Relaxed structures: BaLa2RuO6

One point defect at a time was put into BaLa2RuO6: La vacancy; Ba-on-La antisite. The perfect cell has 40 atoms. Its lattice was held, and the atoms relaxed.

BaLa2RuO6 (R-3), spin-polarized, relaxed in r2SCAN:
{"group": "R-3", "cell": {"a": 6.292, "c": 13.925}, "sites": [["Ba", "3b", 0, 0, 0.5], ["La", "6c", 0, 0, 0.2201], ["O", "18f", 0.0031, 0.2648, 0.0829], ["Ru", "3a", 0, 0, 0]]}

A neutral La vacancy in BaLa2RuO6 (R-3), 40-atom cell, spin-polarized, relaxed in r2SCAN:
{"group": "R3", "cell": {"a": 12.583, "c": 13.925}, "sites": [["Ba", "3a", 0, 0, 0.722], ["Ba", "9b", 0.008, 0.507, 0.4951], ["La", "3a", 0, 0, 0.2255], ["La", "9b", 0.0182, 0.5022, 0.2161], ["La", "9b", 0.1688, 0.8223, 0.1024], ["O", "9b", 0.0117, 0.3832, 0.9011], ["O", "9b", 0.0132, 0.133, 0.0814], ["O", "9b", 0.0252, 0.8217, 0.25], ["O", "9b", 0.0352, 0.1973, 0.4064], ["O", "9b", 0.0491, 0.7114, 0.4175], ["O", "9b", 0.14, 0.4458, 0.4001], ["O", "9b", 0.1404, 0.121, 0.9159], ["O", "9b", 0.1691, 0.7078, 0.2476], ["Ru", "3a", 0, 0, 0.9924], ["Ru", "9b", 0.0056, 0.5009, 0.9929]]}

A neutral La vacancy in BaLa2RuO6 (R-3), 40-atom cell, spin-polarized, relaxed in PBEsol:
{"group": "R3", "cell": {"a": 12.495, "c": 13.798}, "sites": [["Ba", "3a", 0, 0, 0.7213], ["Ba", "9b", 0.0079, 0.5069, 0.4954], ["La", "3a", 0, 0, 0.2226], ["La", "9b", 0.0165, 0.5024, 0.2153], ["La", "9b", 0.169, 0.8243, 0.1039], ["O", "9b", 0.0104, 0.1325, 0.0812], ["O", "9b", 0.0105, 0.3807, 0.9023], ["O", "9b", 0.0274, 0.8232, 0.2471], ["O", "9b", 0.0352, 0.1978, 0.4071], ["O", "9b", 0.0468, 0.7102, 0.4168], ["O", "9b", 0.1397, 0.123, 0.915], ["O", "9b", 0.1421, 0.4466, 0.4029], ["O", "9b", 0.1695, 0.7075, 0.2477], ["Ru", "3a", 0, 0, 0.9916], ["Ru", "9b", 0.0053, 0.5008, 0.9931]]}

A neutral Ba-on-La antisite in BaLa2RuO6 (R-3), 40-atom cell, spin-polarized, relaxed in r2SCAN:
{"group": "R3", "cell": {"a": 12.583, "c": 13.925}, "sites": [["Ba", "3a", 0, 0, 0.5005], ["Ba", "3a", 0, 0, 0.7551], ["Ba", "9b", 0.0035, 0.5042, 0.5], ["La", "3a", 0, 0, 0.2307], ["La", "9b", 0.001, 0.5007, 0.7801], ["La", "9b", 0.0028, 0.4987, 0.2191], ["O", "9b", 0.0013, 0.6287, 0.0858], ["O", "9b", 0.0052, 0.3718, 0.9133], ["O", "9b", 0.0304, 0.191, 0.4113], ["O", "9b", 0.0312, 0.8288, 0.2492], ["O", "9b", 0.1269, 0.0011, 0.0867], ["O", "9b", 0.1316, 0.1282, 0.9226], ["O", "9b", 0.1466, 0.4465, 0.4157], ["O", "9b", 0.1702, 0.7036, 0.2543], ["Ru", "3a", 0, 0, 0.0003], ["Ru", "9b", 0.0049, 0.5009, 0.9996]]}

A neutral Ba-on-La antisite in BaLa2RuO6 (R-3), 40-atom cell, spin-polarized, relaxed in PBEsol:
{"group": "R3", "cell": {"a": 12.495, "c": 13.798}, "sites": [["Ba", "3a", 0, 0, 0.5002], ["Ba", "3a", 0, 0, 0.7574], ["Ba", "9b", 0.0036, 0.5043, 0.5004], ["La", "3a", 0, 0, 0.2271], ["La", "9b", 0.0013, 0.5005, 0.7804], ["La", "9b", 0.0023, 0.4988, 0.2193], ["O", "9b", 0.0007, 0.6284, 0.0858], ["O", "9b", 0.0059, 0.3721, 0.9136], ["O", "9b", 0.0314, 0.8289, 0.2489], ["O", "9b", 0.0314, 0.1922, 0.4126], ["O", "9b", 0.1286, 0.0015, 0.0866], ["O", "9b", 0.133, 0.1294, 0.9214], ["O", "9b", 0.1465, 0.447, 0.4161], ["O", "9b", 0.1707, 0.7046, 0.2536], ["Ru", "3a", 0, 0, 0.9999], ["Ru", "9b", 0.0046, 0.5008, 0.9997]]}
